Magnetic moments of LiFeVO4 (Cmcm)

The starting structure is Materials Project mp-756201.

VASP relaxed the atoms and the lattice in PBE+U, with PBE PAW potentials (Li_sv, O, V_pv, Fe_pv), a 520 eV cutoff, Gaussian smearing of 0.05 eV, U = 3.25 eV on V d, U = 5.3 eV on Fe d and 4×4×3 k-points along the computed cell's own vectors. r2SCAN was run once at that geometry, with no U, from the same starting spins. The spins are collinear and spin–orbit coupling is left out, so no moment has an orbital part. An atom's moment is the part within a sphere round it, so the atoms' moments needn't add up to the cell's. In a test, such moments on V to Ni lay typically 0.2 to 0.4 μB from measured ordered moments. In a test, a search of spin orders like the one below ended with antiparallel spins for three in four known antiferromagnets, and with parallel ones for seven in eight ferromagnets.

Computing times, on virtual CPUs of a shared Intel Xeon server
Method | k-points | Work | Runs | Total CPU time
PBE+U (VASP) | 4×4×3 | 1 cell of 28 atoms, relaxed | 8 | 18 h
r2SCAN (VASP) | 4×4×3 | 1 cell of 28 atoms, fixed geometry | 1 | 94 min
A total includes any relaxation, mostly from another method's geometry, and further runs for band edges, spin states, other properties or references, whose cells and meshes can differ.

The PBE+U formation energy is against the pure elements, each relaxed by the same method but with no U on V or Fe. It includes the fitted corrections of Wang et al. (2021) that the Materials Project uses: −0.687 eV for each O, −1.700 eV for each V and −2.256 eV for each Fe. In a test on known compounds, such values lay typically 0.05 eV per atom from measured enthalpies, and over 0.18 in one case of ten. It doesn't show whether the crystal is stable against other compounds.

The crystal is orthorhombic (Cmcm). Its 28-atom cell in JSON:
{"lattice_angstrom": [[5.8591, 0.0, 0.0], [0.0, 0.0, 6.3452], [0.0, -8.676, 0.0]], "species": ["Li", "Li", "Li", "Li", "O", "O", "O", "O", "O", "O", "O", "O", "O", "O", "O", "O", "O", "O", "O", "O", "V", "V", "V", "V", "Fe", "Fe", "Fe", "Fe"], "fractional": [[0.5, 0.75, 0.6616], [0.5, 0.25, 0.3384], [0.0, 0.75, 0.1616], [0.0, 0.25, 0.8384], [0.5, 0.0262, 0.7613], [0.5, 0.4738, 0.7613], [0.5, 0.9738, 0.2387], [0.5, 0.5262, 0.2387], [0.7634, 0.25, 0.021], [0.7634, 0.75, 0.979], [0.2366, 0.25, 0.021], [0.2366, 0.75, 0.979], [0.0, 0.0262, 0.2613], [0.0, 0.4738, 0.2613], [0.0, 0.9738, 0.7387], [0.0, 0.5262, 0.7387], [0.2634, 0.25, 0.521], [0.2634, 0.75, 0.479], [0.7366, 0.25, 0.521], [0.7366, 0.75, 0.479], [0.5, 0.25, 0.6474], [0.5, 0.75, 0.3526], [0.0, 0.25, 0.1474], [0.0, 0.75, 0.8526], [0.5, 0.0, 0.0], [0.5, 0.5, 0.0], [0.0, 0.0, 0.5], [0.0, 0.5, 0.5]]}

Spin moments in μB, in the same order of atoms:
PBE+U: 0.00 0.00 0.00 0.00 0.00 0.00 0.00 0.00 0.00 0.00 0.00 0.00 0.00 0.00 0.00 0.00 0.00 0.00 0.00 0.00 0.00 0.00 0.00 0.00 3.74 −3.74 −3.74 3.74
r2SCAN: 0.00 0.00 0.00 0.00 0.01 −0.01 0.01 −0.01 0.00 0.00 0.00 0.00 −0.01 0.01 −0.01 0.01 0.00 0.00 0.00 0.00 0.00 0.00 0.00 0.00 3.65 −3.65 −3.65 3.65

Net spin moment of the 28-atom cell: PBE+U gives 0.00 μB, r2SCAN gives 0.00 μB
Formation energy: PBE+U gives −2.219 eV/atom
Volume: PBE+U gives 11.52 Å³ per atom

In PBE+U the state given has antiparallel spins that cancel, and a gap at the computed k-points. Its spins started with sizes of 5 μB on Fe. The cell was doubled to hold this order. The crystal was first relaxed from a start with parallel spins, and two other patterns of signs were then tried at that geometry. The lower lay 4 meV per atom of Fe below the first state, so it was relaxed in its turn and is the one given. The first had parallel spins, with a net moment of 16.00 μB for this cell. So small a difference leaves the true order open. The relaxation kept the symmetry of the atoms and their starting spins. Any distortions of under 0.02 Å were then averaged out.